Relaxed structures from a DFT study of Ca on Hf's site in HfO2 (P21/c)

They can include metastable forms and reference structures, such as a clean host or a free molecule. Learned potentials proposed many of the starting structures, and made any amorphous part.

A periodic cell (CaHf23O48, charge +1, net moment 1 μB), relaxed in HSE06:
72
Lattice="5.9776 -5.1817 -5.2301 5.9776 5.1817 -5.2301 3.3847 0 10.4407" pbc="T T T"
O 8.416 0.791 -7.014
Hf 10.145 -0.245 -6.744
Hf 7.274 2.364 -6.337
O 8.952 -1.852 -5.885
O 10.808 1.25 -5.295
O 6.103 3.77 -5.26
O 6.275 -1.302 -5.128
O 11.35 -1.236 -5.117
O 8.001 1.744 -4.419
Hf 9.928 -2.318 -4.1
Hf 9.716 2.792 -4.134
Hf 6.855 0.203 -3.727
Hf 12.009 0.242 -3.719
O 8.625 -0.86 -3.428
O 7.973 -3.212 -3.343
O 5.289 1.28 -2.741
O 10.441 1.343 -2.718
O 5.238 -3.837 -2.587
O 5.772 -1.306 -2.527
O 10.924 -1.306 -2.511
O 5.653 3.747 -2.461
O 7.951 -3.787 -2.16
O 7.644 0.921 -1.863
O 12.821 0.961 -1.924
O 2.442 0.861 -1.75
Hf 14.466 -0.242 -1.56
Hf 4.165 -0.202 -1.545
Hf 9.322 -0.194 -1.538
Hf 6.269 -2.723 -1.07
Hf 6.437 2.364 -1.129
O 3.036 -1.753 -0.814
O 8.061 -1.639 -0.813
O 8.113 3.593 -0.832
O 4.852 1.272 -0.116
O 10.009 1.266 -0.133
O 5.331 -1.262 0.096
O 10.42 -1.27 0.076
O 7.262 -3.629 0.545
O 7.211 1.696 0.737
O 12.364 1.641 0.77
Hf 8.871 -2.397 0.983
Hf 8.899 2.814 1.052
Ca 0.784 0.005 1.459
Hf 6.049 0.213 1.493
Hf 11.112 0.207 1.5
O 7.684 -0.957 1.807
O 2.769 -0.82 1.845
O 7.694 4.246 1.837
O 12.759 -0.953 1.862
O 9.548 -3.855 2.395
O 4.532 1.343 2.47
O 9.54 1.334 2.459
O 5.033 -1.342 2.75
O 9.993 -1.333 2.651
O 10.042 3.846 2.663
O 6.798 0.905 3.369
Hf 3.521 -0.279 3.659
Hf 8.449 -0.223 3.686
Hf 10.592 -2.741 3.965
Hf 5.634 -2.834 4.141
Hf 5.594 2.38 4.129
O 7.308 -1.698 4.469
O 7.18 3.565 4.465
O 9.216 -3.862 5.022
O 4.021 1.236 5.047
O 9.1 1.191 5.098
O 4.515 -1.286 5.31
O 6.309 1.679 6.002
Hf 8.082 -2.415 6.32
Hf 8.002 2.775 6.297
Hf 5.142 0.179 6.722
O 6.844 -0.907 7.038

A periodic cell (CaHf23O48), relaxed in DD-RSH-CAM:
72
Lattice="5.9776 -5.1817 -5.2301 5.9776 5.1817 -5.2301 3.3847 0 10.4407" pbc="T T T"
O 8.419 0.796 -7.021
Hf 10.147 -0.246 -6.73
Hf 7.278 2.375 -6.333
O 8.934 -1.862 -5.871
O 10.861 1.236 -5.334
O 6.103 3.781 -5.254
O 6.265 -1.295 -5.125
O 11.301 -1.261 -5.088
O 8.015 1.753 -4.452
Hf 9.756 2.778 -4.171
Hf 9.813 -2.335 -4.035
Hf 6.875 0.22 -3.731
Hf 12.003 0.228 -3.731
O 8.662 -0.743 -3.454
O 7.971 -3.282 -3.33
O 5.29 1.291 -2.742
O 10.466 1.354 -2.736
O 5.208 -3.826 -2.613
O 5.777 -1.298 -2.535
O 10.887 -1.324 -2.494
O 5.644 3.757 -2.445
O 7.899 -3.974 -2.081
O 7.627 0.943 -1.862
O 12.803 0.949 -1.916
O 2.451 0.865 -1.769
Hf 14.453 -0.235 -1.554
Hf 4.182 -0.207 -1.546
Hf 9.315 -0.164 -1.544
Hf 6.37 -2.76 -1.15
Hf 6.407 2.371 -1.101
O 3.037 -1.744 -0.827
O 8.099 -1.629 -0.822
O 8.091 3.589 -0.803
O 4.849 1.255 -0.104
O 10.014 1.282 -0.145
O 5.353 -1.28 0.072
O 10.426 -1.256 0.09
O 7.252 -3.596 0.585
O 7.212 1.684 0.737
O 12.357 1.651 0.758
Hf 8.871 -2.387 0.984
Hf 8.888 2.815 1.045
Ca 0.831 0.038 1.48
Hf 6.035 0.201 1.49
Hf 11.122 0.211 1.498
O 2.783 -0.9 1.837
O 7.695 -0.94 1.808
O 7.685 4.243 1.847
O 12.754 -0.958 1.874
O 9.558 -3.85 2.394
O 4.538 1.332 2.485
O 9.556 1.34 2.451
O 9.989 -1.329 2.662
O 10.028 3.856 2.664
O 5.04 -1.322 2.751
O 6.809 0.92 3.358
Hf 3.467 -0.27 3.64
Hf 8.449 -0.213 3.68
Hf 10.589 -2.747 3.968
Hf 5.634 -2.814 4.128
Hf 5.592 2.377 4.132
O 7.31 -1.692 4.463
O 7.182 3.567 4.474
O 9.205 -3.861 5.007
O 4.041 1.245 5.058
O 9.112 1.2 5.091
O 4.491 -1.277 5.31
O 6.327 1.672 5.994
Hf 8.088 -2.416 6.317
Hf 8.006 2.788 6.301
Hf 5.145 0.184 6.719
O 6.845 -0.911 7.039

A periodic cell (CaHf23O48, charge -2), relaxed in DD-RSH-CAM:
72
Lattice="5.9776 -5.1817 -5.2301 5.9776 5.1817 -5.2301 3.3847 0 10.4407" pbc="T T T"
O 8.448 0.849 -7.042
Hf 10.214 -0.195 -6.785
Hf 7.324 -2.816 -6.293
Hf 7.289 2.388 -6.316
O 9.035 -1.687 -6.065
O 10.873 1.229 -5.319
O 6.134 3.823 -5.234
O 6.217 -1.251 -5.115
O 11.341 -1.259 -5.107
O 8.077 -3.35 -4.485
O 8.04 1.723 -4.439
Hf 9.741 -2.371 -4.173
Hf 9.775 2.801 -4.141
Hf 6.871 0.21 -3.714
Hf 11.982 0.211 -3.7
O 8.606 -0.839 -3.419
O 5.305 1.288 -2.756
O 10.417 1.339 -2.724
O 5.203 -3.777 -2.642
O 5.815 -1.325 -2.507
O 10.884 -1.32 -2.492
O 5.673 3.746 -2.463
O 2.514 0.861 -1.831
O 7.614 0.882 -1.825
O 12.715 0.864 -1.82
O 7.665 -4.276 -1.686
Hf 4.223 -0.233 -1.546
Hf 9.322 -0.209 -1.531
Hf 14.452 -0.212 -1.534
Hf 6.444 -2.835 -1.1
Hf 6.421 2.372 -1.097
O 3.044 -1.731 -0.81
O 8.152 -1.697 -0.793
O 8.142 3.45 -0.796
O 4.882 1.247 -0.136
O 9.986 1.261 -0.124
O 5.347 -1.258 0.102
O 10.454 -1.251 0.111
O 7.161 -3.428 0.845
O 7.178 1.713 0.8
O 12.281 1.733 0.794
Hf 8.898 -2.382 1.077
Hf 8.889 2.806 1.067
Ca 0.894 0.158 1.511
Hf 6.005 0.2 1.527
Hf 11.122 0.217 1.519
O 7.74 -0.857 1.8
O 12.828 -0.851 1.76
O 7.722 4.31 1.805
O 2.759 -0.928 1.867
O 9.574 -3.866 2.452
O 4.464 1.342 2.481
O 9.545 1.344 2.483
O 5.029 -1.34 2.738
O 10.02 -1.338 2.714
O 10.042 3.85 2.678
O 6.762 0.884 3.401
Hf 3.327 -0.217 3.675
Hf 8.465 -0.224 3.691
Hf 5.592 -2.798 4.135
Hf 5.569 2.378 4.125
O 7.285 -1.701 4.424
O 7.229 3.49 4.409
O 9.049 -3.857 5.001
O 9.121 1.227 5.092
O 4.034 1.267 5.106
O 4.472 -1.256 5.323
O 6.33 1.71 6.005
Hf 8.066 -2.42 6.306
Hf 8.035 2.813 6.286
Hf 5.155 0.206 6.73
O 6.87 -0.891 7.023

A periodic cell (CaHf23O48, charge -1, net moment 1 μB), relaxed in DD-RSH-CAM:
72
Lattice="5.9776 -5.1817 -5.2301 5.9776 5.1817 -5.2301 3.3847 0 10.4407" pbc="T T T"
O 8.454 0.851 -7.04
Hf 10.215 -0.216 -6.804
Hf 7.317 -2.809 -6.288
Hf 7.272 2.384 -6.329
O 9.033 -1.693 -6.067
O 10.877 1.216 -5.336
O 6.151 3.832 -5.223
O 6.193 -1.254 -5.118
O 11.346 -1.262 -5.116
O 8.069 -3.346 -4.471
O 8.025 1.758 -4.418
Hf 9.739 -2.362 -4.17
Hf 9.824 2.668 -4.241
Hf 6.858 0.202 -3.71
Hf 12.004 0.186 -3.697
O 8.61 -0.82 -3.43
O 5.213 -3.781 -2.652
O 5.301 1.285 -2.748
O 10.437 1.333 -2.734
O 5.822 -1.325 -2.516
O 10.891 -1.31 -2.492
O 5.699 3.747 -2.481
O 2.514 0.856 -1.81
O 7.61 0.877 -1.821
O 12.719 0.863 -1.817
O 7.652 -4.31 -1.691
Hf 4.23 -0.236 -1.54
Hf 9.318 -0.21 -1.534
Hf 14.462 -0.207 -1.528
Hf 6.459 -2.826 -1.115
Hf 6.424 2.372 -1.096
O 3.037 -1.74 -0.806
O 8.166 -1.716 -0.805
O 8.154 3.459 -0.813
O 4.881 1.245 -0.125
O 9.979 1.261 -0.126
O 5.359 -1.278 0.085
O 10.447 -1.252 0.119
O 7.156 -3.435 0.833
O 7.174 1.72 0.8
O 12.272 1.721 0.776
Hf 8.882 -2.371 1.096
Hf 8.892 2.799 1.07
Ca 0.894 0.174 1.509
Hf 5.979 0.23 1.513
Hf 11.113 0.206 1.528
O 2.959 -0.875 1.847
O 7.69 -0.868 1.807
O 12.828 -0.86 1.763
O 7.738 4.312 1.801
O 9.576 -3.859 2.467
O 9.534 1.338 2.483
O 4.444 1.366 2.51
O 4.865 -1.3 2.7
O 9.998 -1.33 2.717
O 10.041 3.844 2.684
O 6.734 0.879 3.395
Hf 8.441 -0.222 3.692
Hf 3.337 -0.148 3.804
Hf 5.579 -2.823 4.147
Hf 5.574 2.398 4.133
O 7.24 -1.693 4.415
O 7.243 3.487 4.408
O 9.049 -3.86 5.014
O 9.122 1.228 5.092
O 4.028 1.284 5.142
O 4.476 -1.244 5.34
O 6.334 1.706 6.005
Hf 8.06 -2.423 6.303
Hf 8.041 2.805 6.285
Hf 5.17 0.211 6.76
O 6.87 -0.9 7.039

A periodic cell (CaHf23O48, charge +2), relaxed in DD-RSH-CAM:
72
Lattice="5.9776 -5.1817 -5.2301 5.9776 5.1817 -5.2301 3.3847 0 10.4407" pbc="T T T"
O 8.452 0.837 -7.05
Hf 10.176 -0.216 -6.759
Hf 7.267 2.361 -6.332
O 8.967 -1.789 -5.821
O 10.837 1.251 -5.283
O 6.1 3.785 -5.24
O 6.238 -1.285 -5.132
O 11.418 -1.245 -5.138
O 8.051 1.596 -4.47
Hf 10.079 -2.402 -4.208
Hf 9.695 2.765 -4.121
Hf 6.737 0.215 -3.753
Hf 12.032 0.255 -3.721
O 7.98 -2.823 -3.439
O 8.333 -1.455 -3.283
O 5.3 1.284 -2.767
O 10.423 1.295 -2.713
O 5.238 -3.826 -2.583
O 5.738 -1.301 -2.516
O 10.82 -1.297 -2.549
O 5.666 3.752 -2.467
O 7.921 -3.552 -2.244
O 7.703 0.865 -1.985
O 12.839 0.999 -1.957
O 2.476 0.911 -1.761
Hf 14.472 -0.229 -1.551
Hf 4.139 -0.228 -1.536
Hf 9.359 -0.189 -1.424
Hf 6.52 2.348 -1.189
Hf 6.295 -2.698 -1.046
O 2.991 -1.727 -0.76
O 8.135 3.577 -0.825
O 8.012 -1.506 -0.668
O 4.911 1.271 -0.167
O 10.021 1.254 -0.121
O 5.291 -1.273 0.115
O 10.43 -1.277 0.095
O 7.3 -3.659 0.508
O 7.247 1.645 0.673
O 12.376 1.613 0.74
Hf 8.877 -2.398 0.997
Hf 8.894 2.821 1.064
Ca 0.812 0.063 1.485
Hf 6.092 0.169 1.481
Hf 11.127 0.209 1.527
O 7.663 -1.016 1.892
O 12.739 -0.981 1.908
O 2.73 -0.867 1.88
O 7.668 4.213 1.873
O 9.575 -3.855 2.397
O 4.552 1.303 2.419
O 9.551 1.334 2.465
O 9.989 -1.324 2.669
O 10.028 3.855 2.674
O 5.01 -1.354 2.755
O 6.816 0.937 3.327
Hf 3.52 -0.269 3.645
Hf 8.436 -0.228 3.693
Hf 10.611 -2.723 3.968
Hf 5.64 -2.824 4.141
Hf 5.607 2.376 4.117
O 7.27 -1.665 4.512
O 7.153 3.61 4.487
O 9.241 -3.838 5.022
O 4.032 1.259 5.017
O 9.088 1.213 5.096
O 4.494 -1.275 5.315
O 6.329 1.656 5.958
Hf 8.057 -2.426 6.326
Hf 7.988 2.809 6.292
Hf 5.146 0.185 6.718
O 6.815 -0.931 7.077

A periodic cell (CaHf23O48, charge +1, net moment 1 μB), relaxed in DD-RSH-CAM:
72
Lattice="5.9776 -5.1817 -5.2301 5.9776 5.1817 -5.2301 3.3847 0 10.4407" pbc="T T T"
O 8.43 0.81 -7.037
Hf 10.147 -0.239 -6.75
Hf 7.274 2.367 -6.337
O 8.945 -1.844 -5.872
O 10.817 1.257 -5.298
O 6.09 3.763 -5.261
O 6.265 -1.306 -5.125
O 11.338 -1.233 -5.113
O 8.012 1.731 -4.443
Hf 9.925 -2.309 -4.099
Hf 9.711 2.789 -4.133
Hf 6.868 0.199 -3.729
Hf 12.013 0.244 -3.719
O 8.628 -0.858 -3.422
O 7.976 -3.24 -3.306
O 5.3 1.275 -2.75
O 10.454 1.344 -2.723
O 5.252 -3.836 -2.586
O 5.763 -1.305 -2.525
O 10.915 -1.306 -2.511
O 5.643 3.742 -2.456
O 7.953 -3.812 -2.147
O 7.649 0.933 -1.878
O 12.826 0.968 -1.933
O 2.454 0.88 -1.77
Hf 14.457 -0.24 -1.56
Hf 4.164 -0.194 -1.548
Hf 9.316 -0.19 -1.544
Hf 6.268 -2.713 -1.066
Hf 6.442 2.363 -1.13
O 3.02 -1.728 -0.796
O 8.057 -1.634 -0.805
O 8.11 3.597 -0.811
O 4.863 1.277 -0.122
O 10.021 1.265 -0.139
O 5.319 -1.263 0.098
O 10.409 -1.275 0.076
O 7.262 -3.625 0.541
O 7.216 1.685 0.726
O 12.376 1.629 0.753
Hf 8.865 -2.393 0.985
Hf 8.895 2.809 1.051
Ca 0.778 -0.01 1.456
Hf 6.049 0.213 1.494
Hf 11.116 0.206 1.494
O 7.677 -0.961 1.818
O 7.69 4.24 1.847
O 12.752 -0.963 1.872
O 2.753 -0.843 1.872
O 9.559 -3.85 2.39
O 4.532 1.344 2.466
O 9.553 1.336 2.453
O 9.984 -1.324 2.655
O 10.031 3.853 2.666
O 5.031 -1.337 2.755
O 6.803 0.916 3.353
Hf 3.526 -0.291 3.666
Hf 8.443 -0.219 3.684
Hf 10.592 -2.736 3.957
Hf 5.638 -2.834 4.139
Hf 5.596 2.382 4.127
O 7.302 -1.688 4.481
O 7.172 3.571 4.473
O 9.233 -3.863 5.017
O 4.03 1.236 5.043
O 9.111 1.189 5.091
O 4.507 -1.288 5.317
O 6.319 1.665 5.983
Hf 8.08 -2.416 6.318
Hf 7.995 2.769 6.295
Hf 5.143 0.18 6.724
O 6.836 -0.919 7.053

A periodic cell (CaHf23O48, charge +2), relaxed in HSE06:
72
Lattice="5.9776 -5.1817 -5.2301 5.9776 5.1817 -5.2301 3.3847 0 10.4407" pbc="T T T"
O 8.446 0.826 -7.039
Hf 10.178 -0.223 -6.756
Hf 7.261 2.356 -6.332
O 8.97 -1.795 -5.832
O 10.826 1.245 -5.279
O 6.112 3.791 -5.238
O 6.246 -1.285 -5.134
O 11.432 -1.24 -5.143
O 8.046 1.602 -4.461
Hf 10.085 -2.398 -4.213
Hf 9.696 2.769 -4.12
Hf 6.735 0.217 -3.752
Hf 12.026 0.255 -3.714
O 7.972 -2.825 -3.435
O 8.339 -1.453 -3.288
O 5.287 1.286 -2.765
O 10.415 1.304 -2.714
O 5.231 -3.831 -2.583
O 10.831 -1.298 -2.551
O 5.747 -1.305 -2.516
O 5.679 3.755 -2.473
O 7.922 -3.562 -2.234
O 7.695 0.865 -1.975
O 12.837 0.994 -1.944
O 2.471 0.9 -1.75
Hf 4.141 -0.231 -1.533
Hf 14.476 -0.23 -1.549
Hf 9.363 -0.188 -1.438
Hf 6.517 2.347 -1.19
Hf 6.285 -2.712 -1.046
O 2.996 -1.739 -0.774
O 8.139 3.579 -0.835
O 8.013 -1.509 -0.677
O 4.908 1.266 -0.168
O 10.008 1.252 -0.118
O 5.298 -1.272 0.115
O 10.435 -1.277 0.092
O 7.299 -3.66 0.515
O 7.245 1.65 0.683
O 12.37 1.621 0.752
Hf 8.88 -2.401 1.003
Hf 8.897 2.824 1.065
Ca 0.818 0.072 1.483
Hf 6.087 0.175 1.484
Hf 11.121 0.213 1.525
O 7.666 -1.015 1.883
O 12.745 -0.971 1.896
O 2.736 -0.85 1.863
O 7.674 4.22 1.863
O 9.567 -3.857 2.404
O 4.547 1.31 2.421
O 9.54 1.336 2.467
O 9.997 -1.325 2.666
O 10.039 3.854 2.673
O 5.018 -1.354 2.752
O 6.812 0.93 3.34
Hf 3.521 -0.263 3.641
Hf 8.439 -0.229 3.694
Hf 10.609 -2.729 3.973
Hf 5.633 -2.829 4.14
Hf 5.607 2.377 4.115
O 7.273 -1.673 4.502
O 7.159 3.607 4.478
O 9.232 -3.841 5.027
O 4.025 1.259 5.02
O 9.076 1.213 5.101
O 4.501 -1.274 5.312
O 6.323 1.667 5.971
Hf 8.061 -2.425 6.325
Hf 7.993 2.812 6.29
Hf 5.142 0.189 6.716
O 6.821 -0.925 7.065

A periodic cell (CaHf23O48, charge +2), relaxed in DD-RSH-CAM:
72
Lattice="5.9776 -5.1817 -5.2301 5.9776 5.1817 -5.2301 3.3847 0 10.4407" pbc="T T T"
O 8.441 0.824 -7.033
Hf 10.16 -0.231 -6.748
Hf 7.264 2.367 -6.335
O 8.959 -1.841 -5.841
O 10.812 1.249 -5.282
O 6.083 3.77 -5.258
O 6.25 -1.28 -5.124
O 11.367 -1.239 -5.12
O 8.017 1.665 -4.442
Hf 10.015 -2.407 -4.16
Hf 9.701 2.774 -4.124
Hf 12.018 0.243 -3.718
Hf 6.73 0.255 -3.74
O 8.022 -3.171 -3.352
O 8.562 -0.891 -3.441
O 5.258 1.299 -2.747
O 10.417 1.299 -2.716
O 5.274 -3.833 -2.574
O 5.765 -1.295 -2.526
O 10.855 -1.326 -2.534
O 5.654 3.756 -2.462
O 7.99 -3.725 -2.188
O 7.64 0.917 -1.896
O 12.822 0.977 -1.945
O 2.454 0.886 -1.76
Hf 14.459 -0.232 -1.558
Hf 4.141 -0.21 -1.541
Hf 9.343 -0.155 -1.476
Hf 6.261 -2.707 -1.058
Hf 6.48 2.376 -1.145
O 3 -1.728 -0.77
O 8.073 -1.639 -0.846
O 8.127 3.593 -0.803
O 4.888 1.271 -0.13
O 10.019 1.271 -0.119
O 5.308 -1.271 0.097
O 10.409 -1.264 0.083
O 7.266 -3.628 0.527
O 7.222 1.682 0.722
O 12.383 1.62 0.755
Hf 8.882 -2.413 0.981
Hf 8.894 2.819 1.066
Ca 0.794 0 1.447
Hf 6.08 0.186 1.488
Hf 11.116 0.211 1.517
O 7.694 -0.978 1.808
O 12.742 -0.962 1.896
O 2.742 -0.864 1.892
O 7.678 4.235 1.859
O 9.565 -3.849 2.391
O 4.553 1.3 2.449
O 9.551 1.337 2.468
O 5.034 -1.372 2.747
O 9.991 -1.325 2.663
O 10.028 3.856 2.669
O 6.807 0.909 3.347
Hf 3.547 -0.304 3.667
Hf 8.444 -0.223 3.68
Hf 10.6 -2.726 3.967
Hf 5.598 2.377 4.116
Hf 5.651 -2.833 4.15
O 7.3 -1.688 4.484
O 7.151 3.597 4.478
O 9.234 -3.847 5.022
O 4.029 1.24 5.029
O 9.077 1.209 5.096
O 4.514 -1.287 5.319
O 6.308 1.672 5.976
Hf 8.079 -2.422 6.317
Hf 7.967 2.803 6.293
Hf 5.147 0.182 6.724
O 6.835 -0.922 7.064
